Relaxed structures: CdHgSTe

A uniaxial stress strained CdHgSTe along [0001]. Positive strain is tensile. Indices refer to the conventional cell of the ordered crystal (P3m1). The atoms and the rest of the lattice relaxed, so that the only stress is the imposed one.

CdHgSTe (P3m1), -0.5% uniaxial strain along [0001], relaxed in PBE (GPAW):
{"group": "P3m1", "cell": {"a": 4.465, "c": 7.249}, "sites": [["Cd", "1a", 0, 0, 0.4753], ["Hg", "1c", "2/3", "1/3", 0.02], ["S", "1a", 0, 0, 0.124], ["Te", "1c", "2/3", "1/3", 0.6267]]}

CdHgSTe (P3m1), +0.5% uniaxial strain along [0001], relaxed in PBE (GPAW):
{"group": "P3m1", "cell": {"a": 4.451, "c": 7.322}, "sites": [["Cd", "1a", 0, 0, 0.4742], ["Hg", "1c", "2/3", "1/3", 0.0185], ["S", "1a", 0, 0, 0.1254], ["Te", "1c", "2/3", "1/3", 0.6279]]}

CdHgSTe (P3m1), +1% uniaxial strain along [0001], relaxed in PBE (GPAW):
{"group": "P3m1", "cell": {"a": 4.444, "c": 7.358}, "sites": [["Cd", "1a", 0, 0, 0.4736], ["Hg", "1c", "2/3", "1/3", 0.0178], ["S", "1a", 0, 0, 0.1261], ["Te", "1c", "2/3", "1/3", 0.6285]]}

CdHgSTe (P3m1), +1% uniaxial strain along [0001], other dimensions held, relaxed in PBE (GPAW):
{"group": "P3m1", "cell": {"a": 4.459, "c": 7.358}, "sites": [["Cd", "1a", 0, 0, 0.474], ["Hg", "1c", "2/3", "1/3", 0.0179], ["S", "1a", 0, 0, 0.126], ["Te", "1c", "2/3", "1/3", 0.628]]}
